Crystal record: Ge3Pb5 (P-43m)

This crystal was built from Ge3Si5 (P-43m; itself made from Si by substitution) by replacing Si by Pb.

Method
Structure relaxed by r2SCAN in the program VASP. Relaxed separately: PBEsol (Quantum ESPRESSO), the machine-learned potential PET-OMAD-S and LDA (GPAW).

Computing times, on virtual CPUs of a shared Intel Xeon server
Method | k-points | One run
r2SCAN (VASP) | 6×6×6 | not given
r2SCAN (GPAW) | 6×6×6 | 4.8 min on 8 CPUs
PBEsol (Quantum ESPRESSO) | 6×6×6 | not given
LDA (GPAW) | 6×6×6 | 2.1 min on 2 CPUs
MS2 (GPAW) | 6×6×6 | 2.2 min on 4 CPUs
MN15-L (VASP) | 6×6×6 | not given
HSE06 (VASP) | 6×6×6 | not given
PET-OMAD-S | n/a | under 1 s on 1 CPU
One run is the wall time to compute the 8-atom cell from scratch, at fixed geometry with those k-points, plus any analysis of its bands, orbitals and charges, which differs between methods. HSE06 (VASP) takes its exact exchange from every second k-point along each axis.

The density of states is a broadened average over interpolated bands, and can be 20% or more from the value at the Fermi level itself.

Structure
The crystal is cubic (P-43m). Its primitive cell in JSON:
{"lattice_angstrom": [[6.4983, 0.0, 0.0], [0.0, 6.4983, 0.0], [0.0, 0.0, 6.4983]], "species": ["Pb", "Pb", "Pb", "Pb", "Pb", "Ge", "Ge", "Ge"], "fractional": [[0.2396, 0.7604, 0.2396], [0.7604, 0.7604, 0.7604], [0.5, 0.5, 0.5], [0.2396, 0.2396, 0.7604], [0.7604, 0.2396, 0.2396], [0.0, 0.5, 0.0], [0.0, 0.0, 0.5], [0.5, 0.0, 0.0]]}

Properties
Property | Method and value
Formation energy (eV/atom) | r2SCAN gives 0.236, PBEsol gives 0.313, PET-OMAD-S gives 0.282, LDA gives 0.284
Volume per atom (Å³) | r2SCAN gives 34.30, PBEsol gives 33.83, PET-OMAD-S gives 34.06, LDA gives 32.55
Bulk modulus (GPa) | PET-OMAD-S gives 37
Density of states at E_F (states/eV per atom) | r2SCAN gives 0.19, PBEsol gives 0.22, LDA gives 0.20
Highest phonon at Γ (cm⁻¹) | PBEsol gives 174, PET-OMAD-S gives 173

It has no band gap in r2SCAN, and the states at the Fermi level are mainly Pb p and Ge p. It has none in HSE06 either.

Stability
At 0 K, PBEsol finds a vibration that is very soft or unstable. In r2SCAN it is unstable against its elements.